Relaxed structures: W2MoSi6

One point defect at a time was put into W2MoSi6: W vacancy; Si-on-W antisite. The perfect cell has 36 atoms. Its lattice was held, and the atoms relaxed.

A neutral W vacancy in W2MoSi6 (C222), 36-atom cell, relaxed in r2SCAN (VASP):
{"group": "C2", "cell": {"a": 9.164, "b": 13.199, "c": 9.169, "beta": 119.98}, "sites": [["Mo", "4c", 0.0017, 0.5016, 0.251], ["Mo", "4c", 0.0037, 0.9995, 0.2535], ["Si", "4c", 0.0788, 0.673, 0.6595], ["Si", "4c", 0.0847, 0.1654, 0.1673], ["Si", "4c", 0.0872, 0.6669, 0.1687], ["Si", "4c", 0.0895, 0.1662, 0.6706], ["Si", "4c", 0.1594, 0.9929, 0.5782], ["Si", "4c", 0.1663, 0.5004, 0.5875], ["Si", "4c", 0.1664, 0.3335, 0.8317], ["Si", "4c", 0.167, 0.8335, 0.3354], ["Si", "4c", 0.1686, 0.8362, 0.8246], ["Si", "4c", 0.1691, 0.5014, 0.0879], ["Si", "4c", 0.1727, 0.9991, 0.0912], ["Si", "4c", 0.1761, 0.3311, 0.3327], ["W", "2a", 0, 0.3342, 0], ["W", "2a", 0, 0.8341, 0], ["W", "2b", 0, 0.3325, 0.5], ["W", "4c", 0.2477, 0.6655, 0.4968], ["W", "4c", 0.2496, 0.6665, 0.9975]]}
